Relaxed structures: Sr2GeO4

Biaxial strain was applied to Sr2GeO4 in the (001) plane. Positive strain is tensile. Indices refer to the conventional cell of the ordered crystal (I4/mmm). The atoms and the rest of the lattice relaxed, so that the only stress is the imposed one.

Sr2GeO4 (I4/mmm), +0.5% biaxial strain in the (001) plane, relaxed in r2SCAN (VASP):
{"group": "I4/mmm", "cell": {"a": 3.859, "c": 12.336}, "sites": [["Ge", "2a", 0, 0, 0], ["O", "4c", 0, 0.5, 0], ["O", "4e", 0, 0, 0.1537], ["Sr", "4e", 0, 0, 0.3559]]}

Sr2GeO4 (I4/mmm), +0.5% biaxial strain in the (001) plane, relaxed in PBEsol (VASP):
{"group": "I4/mmm", "cell": {"a": 3.856, "c": 12.251}, "sites": [["Ge", "2a", 0, 0, 0], ["O", "4c", 0, 0.5, 0], ["O", "4e", 0, 0, 0.1548], ["Sr", "4e", 0, 0, 0.3559]]}

Sr2GeO4 (I4/mmm), +1% biaxial strain in the (001) plane, relaxed in r2SCAN (VASP):
{"group": "I4/mmm", "cell": {"a": 3.879, "c": 12.296}, "sites": [["Ge", "2a", 0, 0, 0], ["O", "4c", 0, 0.5, 0], ["O", "4e", 0, 0, 0.1537], ["Sr", "4e", 0, 0, 0.3562]]}

Sr2GeO4 (I4/mmm), +1% biaxial strain in the (001) plane, relaxed in PBEsol (VASP):
{"group": "I4/mmm", "cell": {"a": 3.876, "c": 12.211}, "sites": [["Ge", "2a", 0, 0, 0], ["O", "4c", 0, 0.5, 0], ["O", "4e", 0, 0, 0.1548], ["Sr", "4e", 0, 0, 0.3562]]}

Sr2GeO4 (I4/mmm), +1.5% biaxial strain in the (001) plane, relaxed in r2SCAN (VASP):
{"group": "I4/mmm", "cell": {"a": 3.898, "c": 12.256}, "sites": [["Ge", "2a", 0, 0, 0], ["O", "4c", 0, 0.5, 0], ["O", "4e", 0, 0, 0.1537], ["Sr", "4e", 0, 0, 0.3565]]}

Sr2GeO4 (I4/mmm), +1.5% biaxial strain in the (001) plane, relaxed in PBEsol (VASP):
{"group": "I4/mmm", "cell": {"a": 3.895, "c": 12.172}, "sites": [["Ge", "2a", 0, 0, 0], ["O", "4c", 0, 0.5, 0], ["O", "4e", 0, 0, 0.1549], ["Sr", "4e", 0, 0, 0.3565]]}

Sr2GeO4 (I4/mmm), +1.5% biaxial strain in the (001) plane, other dimensions held, relaxed in r2SCAN (VASP):
{"group": "I4/mmm", "cell": {"a": 3.898, "c": 12.377}, "sites": [["Ge", "2a", 0, 0, 0], ["O", "4c", 0, 0.5, 0], ["O", "4e", 0, 0, 0.1531], ["Sr", "4e", 0, 0, 0.3566]]}

Sr2GeO4 (I4/mmm), +1.5% biaxial strain in the (001) plane, other dimensions held, relaxed in PBEsol (VASP):
{"group": "I4/mmm", "cell": {"a": 3.895, "c": 12.292}, "sites": [["Ge", "2a", 0, 0, 0], ["O", "4c", 0, 0.5, 0], ["O", "4e", 0, 0, 0.1542], ["Sr", "4e", 0, 0, 0.3566]]}
